CaSrSn2Se6 (Imm2)

CaSrSn2Se6 was modelled from BaSrSn2O6 (Imm2; itself made from BaSnO3 by substitution) by replacing O by Se, then replacing Ba by Ca.

How was it computed?
Structure relaxed by r2SCAN in the program VASP. Also run on that structure: the hybrid HSEsol (VASP). Relaxed separately: PBEsol (VASP) and the machine-learned potential PET-MAD-S 1.6.

Computing times, on virtual CPUs of a shared Intel Xeon server
Method | k-points | One run
r2SCAN (VASP) | 6×6×6 | not given
r2SCAN (GPAW) | 6×6×6 | 5 min on 8 CPUs
PBEsol (VASP) | 6×6×6 | not given
HSEsol (VASP) | 3×3×3 | not given
PET-MAD-S 1.6 | n/a | under 1 s on 1 CPU
One run is the wall time to compute the 10-atom cell from scratch, at fixed geometry with those k-points, plus any analysis of its bands, orbitals and charges, which differs between methods.

A machine-learned potential finds that this structure, once disturbed, distorts and gains at least 41 meV per atom. The density of states is a broadened average over interpolated bands, and can be 20% or more from the value at the Fermi level itself.

Where are the atoms?
The crystal is orthorhombic (Imm2). Its primitive cell in POSCAR format:
CaSrSn2Se6
1.0
-3.6653 5.2464 3.6384
3.6653 -5.2464 3.6384
3.6653 5.2464 -3.6384
Se Sr Sn Ca
6 1 2 1
Direct
0.0652 0.4994 0.0799
0.4195 0.4994 0.4342
0.6223 0.1223 0.5
0.0652 0.9853 0.5658
0.4195 0.9853 0.9201
0.8983 0.8983 0
0.4762 0.4762 0
0.7494 0.0009 0.7485
0.2524 0.0009 0.2515
0.0321 0.5321 0.5

What does the calculation predict?
Property | r2SCAN | HSEsol | PBEsol | PET-MAD-S 1.6
Band gap (eV) | 0.05 | 0.30 | 0.00 | n/a
Formation energy (eV/atom) | −0.998 | n/a | −0.854 | −1.007
Volume per atom (Å³) | 27.99 | n/a | 27.50 | 27.82
Density of states at E_F (states/eV per atom) | n/a | n/a | 0.14 | n/a

What is known of its stability?
At 0 K, PET-MAD-S 1.6 finds it unstable, with imaginary vibration at the zone centre (down to 65i cm⁻¹).